Relaxed structures: LiGaS2

In LiGaS2, one S atom in 18 was replaced by P, Cl or Br. All runs used one cell of 36 atoms, in which the atoms and the lattice relaxed.

LiGaS2 (P-3m1), relaxed in PBE (CP2K):
{"group": "P-3m1", "cell": {"a": 3.57, "c": 6.133}, "sites": [["Ga", "1b", 0, 0, 0.5], ["Li", "1a", 0, 0, 0], ["S", "2d", "1/3", "2/3", 0.272]]}

P substituting for S in LiGaS2 (P-3m1), 1 in 18, spin-polarized, relaxed in PBEsol (VASP):
{"group": "R3m", "cell": {"a": 10.522, "c": 18.221}, "sites": [["Ga", "9b", 0.1091, 0.2181, 0.0573], ["Ga", "9b", 0.1103, 0.5551, 0.0544], ["Ga", "9b", 0.1107, 0.5554, 0.3888], ["Li", "9b", 0.11, 0.555, 0.5548], ["Li", "9b", 0.1109, 0.5555, 0.8886], ["Li", "9b", 0.111, 0.5555, 0.2224], ["P", "3a", 0, 0, 0.9813], ["S", "3a", 0, 0, 0.3119], ["S", "3a", 0, 0, 0.6458], ["S", "9b", 0.22, 0.44, 0.8021], ["S", "9b", 0.2219, 0.4439, 0.13], ["S", "9b", 0.2219, 0.4439, 0.4644], ["S", "18c", 0.0008, 0.3325, 0.6455]]}

Cl substituting for S in LiGaS2 (P-3m1), 1 in 18, relaxed in PBEsol (VASP):
{"group": "R3m", "cell": {"a": 10.569, "c": 18.193}, "sites": [["Cl", "3a", 0, 0, 0.9622], ["Ga", "9b", 0.0933, 0.5467, 0.7272], ["Ga", "9b", 0.1098, 0.5549, 0.0565], ["Ga", "9b", 0.1106, 0.2212, 0.721], ["Li", "9b", 0.1067, 0.5533, 0.2235], ["Li", "9b", 0.1069, 0.5535, 0.5538], ["Li", "9b", 0.1092, 0.2184, 0.2247], ["S", "3a", 0, 0, 0.3151], ["S", "3a", 0, 0, 0.6444], ["S", "9b", 0.2165, 0.1083, 0.1276], ["S", "9b", 0.2186, 0.1093, 0.4693], ["S", "9b", 0.2219, 0.4439, 0.4647], ["S", "18c", 0.0028, 0.3335, 0.9789]]}

Br substituting for S in LiGaS2 (P-3m1), 1 in 18, relaxed in PBEsol (VASP):
{"group": "R3m", "cell": {"a": 10.594, "c": 18.245}, "sites": [["Br", "3a", 0, 0, 0.6281], ["Ga", "9b", 0.0921, 0.546, 0.394], ["Ga", "9b", 0.1094, 0.5547, 0.7234], ["Ga", "9b", 0.1105, 0.2209, 0.3878], ["Li", "9b", 0.0941, 0.547, 0.218], ["Li", "9b", 0.1063, 0.5531, 0.8903], ["Li", "9b", 0.1093, 0.2186, 0.8917], ["S", "3a", 0, 0, 0.3115], ["S", "3a", 0, 0, 0.9824], ["S", "9b", 0.2166, 0.1083, 0.7944], ["S", "9b", 0.2183, 0.1091, 0.1362], ["S", "9b", 0.2217, 0.4434, 0.1312], ["S", "18c", 0.0031, 0.3345, 0.6461]]}

Br substituting for S in LiGaS2 (P-3m1), 1 in 18, relaxed in PBE (CP2K):
{"group": "R3m", "cell": {"a": 10.769, "c": 18.581}, "sites": [["Br", "3a", 0, 0, 0.96], ["Ga", "9b", 0.0911, 0.5456, 0.7273], ["Ga", "9b", 0.1102, 0.5551, 0.056], ["Ga", "9b", 0.1107, 0.2214, 0.7219], ["Li", "9b", 0.0933, 0.5466, 0.5521], ["Li", "9b", 0.1062, 0.5531, 0.2238], ["Li", "9b", 0.1098, 0.2196, 0.2253], ["S", "3a", 0, 0, 0.3155], ["S", "3a", 0, 0, 0.646], ["S", "9b", 0.2164, 0.1082, 0.1273], ["S", "9b", 0.2181, 0.1091, 0.4689], ["S", "9b", 0.2211, 0.4421, 0.464], ["S", "18c", 0.0033, 0.3347, 0.9798]]}
